Relaxed structures: CaRu2ZrO6

Hydrostatic pressure was applied to CaRu2ZrO6. The atoms and the lattice relaxed at each pressure.

CaRu2ZrO6 (R32), spin-polarized, unstable to distortion according to a learned potential, relaxed in LDA (SIESTA) (doubtful):
{"group": "R32", "cell": {"a": 5.579, "c": 11.762}, "sites": [["Ca", "3b", 0, 0, 0.5], ["O", "9d", 0, 0.368, 0], ["O", "9e", 0, 0.608, 0.5], ["Ru", "6c", 0, 0, 0.2484], ["Zr", "3a", 0, 0, 0]]}

CaRu2ZrO6 (R32), at 5 GPa, spin-polarized, relaxed in PBEsol (Quantum ESPRESSO):
{"group": "R32", "cell": {"a": 5.588, "c": 11.725}, "sites": [["Ca", "3b", 0, 0, 0.5], ["O", "9d", 0, 0.3672, 0], ["O", "9e", 0, 0.6092, 0.5], ["Ru", "6c", 0, 0, 0.248], ["Zr", "3a", 0, 0, 0]]}

CaRu2ZrO6 (R32), at 5 GPa, spin-polarized, relaxed in LDA (SIESTA) (doubtful):
{"group": "R32", "cell": {"a": 5.56, "c": 11.585}, "sites": [["Ca", "3b", 0, 0, 0.5], ["O", "9d", 0, 0.3684, 0], ["O", "9e", 0, 0.6089, 0.5], ["Ru", "6c", 0, 0, 0.2485], ["Zr", "3a", 0, 0, 0]]}

CaRu2ZrO6 (R32), at 10 GPa, spin-polarized, relaxed in PBEsol (Quantum ESPRESSO):
{"group": "R32", "cell": {"a": 5.569, "c": 11.548}, "sites": [["Ca", "3b", 0, 0, 0.5], ["O", "9d", 0, 0.3676, 0], ["O", "9e", 0, 0.61, 0.5], ["Ru", "6c", 0, 0, 0.2482], ["Zr", "3a", 0, 0, 0]]}

CaRu2ZrO6 (R32), at 10 GPa, spin-polarized, relaxed in LDA (SIESTA) (doubtful):
{"group": "R32", "cell": {"a": 5.542, "c": 11.432}, "sites": [["Ca", "3b", 0, 0, 0.5], ["O", "9d", 0, 0.3687, 0], ["O", "9e", 0, 0.6099, 0.5], ["Ru", "6c", 0, 0, 0.2486], ["Zr", "3a", 0, 0, 0]]}
